Trigonal TiVCl6 from first principles

The starting structure is that of TiI3 (C2/c), with I replaced by Cl and half of the Ti replaced by V in one ordered arrangement.

Method
The geometry is from PBE+D3(BJ) (VASP, 500 eV cutoff) under symmetry constraints.

Computing times, on virtual CPUs of a shared server
Method | k-points | One run
PBE+D3(BJ) (VASP) | 6×7×7 | 3.1 min on 4 CPUs
One run is the wall time to compute the 8-atom cell from scratch, at fixed geometry with those k-points, plus any analysis of its bands, orbitals and charges, which differs between methods.

The density of states is a broadened average over interpolated bands, and can be 20% or more from the value at the Fermi level itself. PBE+D3(BJ) often misses the gap of magnetic compounds like this one. The spins were started parallel, and another order may lie lower.

Structure
The crystal is trigonal (P-31m). Its primitive cell in POSCAR format:
TiVCl6
1.0
-5.7515 -0.0001 0
-0.0001 5.3153 3.0687
0 -0.0001 -6.1375
Cl Ti V
6 1 1
Direct
0.7484 0.6907 0.6907
0.2516 0.6907 0
0.2516 0 0.6907
0.7484 0 0.3093
0.7484 0.3093 0
0.2516 0.3093 0.3093
0.5 0 0
0 0 0

Properties
Property | PBE+D3(BJ)
Formation energy (eV/atom) | −1.521
Spin moment per atom (μB) | 0.25
Volume per atom (Å³) | 23.45
Density of states at E_F (states/eV per atom) | 0.66

It has no band gap in PBE+D3(BJ), and the states at the Fermi level are mainly V d.